Crystal record: Cr2Ru3Si (P63/mmc)

The starting structure is that of Mo2Ni3Si (P63/mmc), with Mo replaced by Cr, and Ni replaced by Ru.

VASP relaxed the atoms and the lattice in PBE, with PBE PAW potentials (Si, Cr_pv, Ru_pv), a 520 eV cutoff, Gaussian smearing of 0.1 eV and 6×6×4 k-points along the computed cell's own vectors. The spins are collinear and spin–orbit coupling is left out, so no moment has an orbital part. An atom's moment is the part within a sphere round it, so the atoms' moments needn't add up to the cell's. In a test, such moments on V to Ni lay typically 0.2 to 0.4 μB from measured ordered moments. In a test, a search of spin orders like the one below ended with antiparallel spins for three in four known antiferromagnets, and with parallel ones for seven in eight ferromagnets.

Computing times, on virtual CPUs of a shared server
Method | k-points | Work | Runs | Total CPU time
PBE (VASP) | 6×6×4 | 1 cell of 12 atoms, relaxed | 12 | 3.4 h
A total includes any relaxation, mostly from another method's geometry, and further runs for band edges, spin states, other properties or references, whose cells and meshes can differ.

A machine-learned potential finds that the relaxed structure, once disturbed, distorts and gains about 141 meV per atom or more. The PBE formation energy is against the pure elements, each relaxed by the same method, and has no fitted corrections. In a test on known compounds, such values lay typically 0.05 eV per atom from measured enthalpies, and over 0.18 in one case of ten.

Net spin moment of the 12-atom cell: PBE gives 0.00 μB
Formation energy: PBE gives 0.143 eV/atom
Volume: PBE gives 14.03 Å³ per atom

In PBE the state given has antiparallel spins that cancel, and no gap or one of under 0.1 eV. Its spins started with sizes of 3 μB on Cr. The crystal was first relaxed from a start with parallel spins, and two other patterns of signs were then tried at that geometry. The lower lay 14 meV per atom of Cr below the first state, so it was relaxed in its turn and is the one given. The first had antiparallel spins that don't cancel, with a net moment of 7.92 μB for this cell. An order that wasn't tried may lie lower. The relaxation kept the symmetry of the atoms and their starting spins. Any distortions of under 0.02 Å were then averaged out.

As the formation energy is positive, the crystal is unstable against its elements in this method.

The crystal is hexagonal (P63/mmc). Its 12-atom cell in POSCAR format:
Cr2Ru3Si
1.0
5.2329 0 0
-2.6164 4.5318 0
0 0 7.1008
Si Cr Ru
2 4 6
Direct
0 0 0
0 0 0.5
0.6667 0.3333 0.913
0.3333 0.6667 0.087
0.3333 0.6667 0.413
0.6667 0.3333 0.587
0.1753 0.3507 0.75
0.6493 0.8247 0.75
0.1753 0.8247 0.75
0.8247 0.6493 0.25
0.3507 0.1753 0.25
0.8247 0.1753 0.25

Spin moments in μB, in the same order of atoms:
PBE: 0.00 0.00 1.98 −1.98 1.98 −1.98 0.00 0.00 0.00 0.00 0.00 0.00